Relaxed structures: CdSnSi2O6

In CdSnSi2O6, a fraction x of the Cd atoms was replaced by Mg. Every composition used one cell of 20 atoms with 2 of these sites, and the atoms and the lattice relaxed.

MgCdSn2Si4O12 (C2), relaxed in PBEsol (VASP):
{"group": "C2", "cell": {"a": 10.234, "b": 9.199, "c": 5.412, "beta": 105.41}, "sites": [["Cd", "2b", 0, 0.3985, 0.5], ["Mg", "2a", 0, 0.6038, 0], ["O", "4c", 0.1088, 0.5997, 0.3822], ["O", "4c", 0.1137, 0.4069, 0.9244], ["O", "4c", 0.1371, 0.7571, 0.933], ["O", "4c", 0.1484, 0.24, 0.424], ["O", "4c", 0.1713, 0.0193, 0.7587], ["O", "4c", 0.1827, 0.978, 0.2667], ["Si", "4c", 0.2192, 0.9078, 0.0109], ["Si", "4c", 0.2242, 0.0888, 0.519], ["Sn", "2a", 0, 0.2093, 0], ["Sn", "2b", 0, 0.7928, 0.5]]}

MgSnSi2O6 (C2/c), relaxed in r2SCAN (VASP):
{"group": "C2/c", "cell": {"a": 9.966, "b": 9.084, "c": 5.369, "beta": 105.87}, "sites": [["Mg", "4e", 0, 0.4014, 0.75], ["O", "8f", 0.1097, 0.4124, 0.1404], ["O", "8f", 0.1421, 0.2463, 0.6961], ["O", "8f", 0.1706, 0.0167, 0.0162], ["Si", "8f", 0.2187, 0.0907, 0.7748], ["Sn", "4e", 0, 0.216, 0.25]]}

MgSnSi2O6 (C2/c), relaxed in PBEsol (VASP):
{"group": "C2/c", "cell": {"a": 9.947, "b": 9.097, "c": 5.368, "beta": 105.85}, "sites": [["Mg", "4e", 0, 0.4023, 0.75], ["O", "8f", 0.1101, 0.4135, 0.1402], ["O", "8f", 0.1418, 0.2476, 0.6944], ["O", "8f", 0.1664, 0.0178, 0.0162], ["Si", "8f", 0.2177, 0.0911, 0.775], ["Sn", "4e", 0, 0.2139, 0.25]]}
